Relaxed structures: ZrTiS4

One point defect at a time was put into ZrTiS4: Ti vacancy; Zr vacancy; S interstitial. The perfect cell has 24 atoms. Its lattice was held, and the atoms relaxed.

A neutral S interstitial in ZrTiS4 (P-3m1), 24-atom cell, relaxed in PBE+D3(BJ) (VASP):
25
Lattice="7.0179 0 0 -3.509 6.0777 0 0 0 11.2239" pbc="T T T"
Ti 0.01 0.162 0.1
Ti 3.519 0.122 0.174
Ti -1.655 3.062 0.154
Ti 1.675 3.062 0.154
S -1.8 5.154 1.4
S 1.821 5.154 1.4
S 0.01 2.097 1.517
S 3.519 2.127 1.5
S 1.749 0.961 3.987
S 5.29 0.961 3.987
S 0.01 3.979 3.99
S 3.519 3.985 4.012
Zr 1.765 2.98 5.524
Zr 5.274 2.98 5.524
Zr 0.01 6.02 5.465
Zr 3.519 6.023 5.486
S 3.519 1.951 7.009
S -1.699 4.999 6.994
S 1.719 4.999 6.994
S 0.01 1.953 7.05
S 3.519 5.591 9.139
S 3.519 3.676 9.759
S 1.919 1.215 9.959
S 5.119 1.215 9.959
S 0.01 4.129 9.965
